Crystal record: Mg3Zn4O7 (Cm)

The starting structure is that of ZnO (F-43m), with 3/7 of the Zn replaced by Mg in one ordered arrangement.

VASP relaxed the cell in PBEsol, with PBE PAW potentials (O, Mg, Zn), a 520 eV cutoff, Gaussian smearing of 0.02 eV. A copy was also relaxed with the machine-learned potential SevenNet-l3i5.

Computing times, on virtual CPUs of a shared server
Method | k-points | One run
PBEsol (VASP) | 8×8×4 | 1.7 min on 8 CPUs
r2SCAN (VASP) | 8×8×4 | 3.4 min on 16 CPUs
HSEsol (VASP) | 5×5×2 | 16 min on 16 CPUs
SevenNet-l3i5 | n/a | under 1 s on 1 CPU
One run is the wall time to compute the 14-atom cell from scratch, at fixed geometry with those k-points, plus any analysis of its bands, orbitals and charges, which differs between methods.

data_Mg3Zn4O7
_symmetry_space_group_name_H-M 'Cm'
_symmetry_Int_Tables_number 8
_cell_length_a 13.975
_cell_length_b 3.238
_cell_length_c 7.907
_cell_angle_alpha 90
_cell_angle_beta 111.92
_cell_angle_gamma 90
loop_
_atom_site_label
_atom_site_fract_x
_atom_site_fract_y
_atom_site_fract_z
O1 0.4293 0 0.0365
O2 0.713 0 0.8908
O3 0.0014 0 0.752
O4 0.2855 0 0.6076
O5 0.5732 0 0.4649
O6 0.8573 0 0.3227
O7 0.1418 0 0.1771
Mg1 0.9984 0 0.9988
Mg2 0.5696 0 0.7111
Mg3 0.1431 0 0.4266
Zn1 0.286 0 0.8593
Zn2 0.8582 0 0.5745
Zn3 0.4293 0 0.2865
Zn4 0.7141 0 0.1416

Mg has 4 O at 1.96 to 1.98 Å; Zn has 4 O at 1.97 to 1.99 Å.

Property | PBEsol | SevenNet-l3i5
Formation energy (eV/atom) | −2.002 | −1.940
Bulk modulus (GPa) | n/a | 123

At 0 K, SevenNet-l3i5 finds no imaginary vibration in a supercell of 56 atoms.